Relaxed structures: ZrMoN2

In ZrMoN2, every Mo atom was replaced by Al, Ru or W. Each began in the structure of ZrMoN2, and the atoms and the lattice relaxed within its symmetry.

ZrRuN2 (P-3m1), unstable to distortion according to a learned potential, relaxed in PBE (GPAW):
{"group": "P-3m1", "cell": {"a": 3.051, "c": 5.506}, "sites": [["N", "2d", "1/3", "2/3", 0.7649], ["Ru", "1a", 0, 0, 0], ["Zr", "1b", 0, 0, 0.5]]}
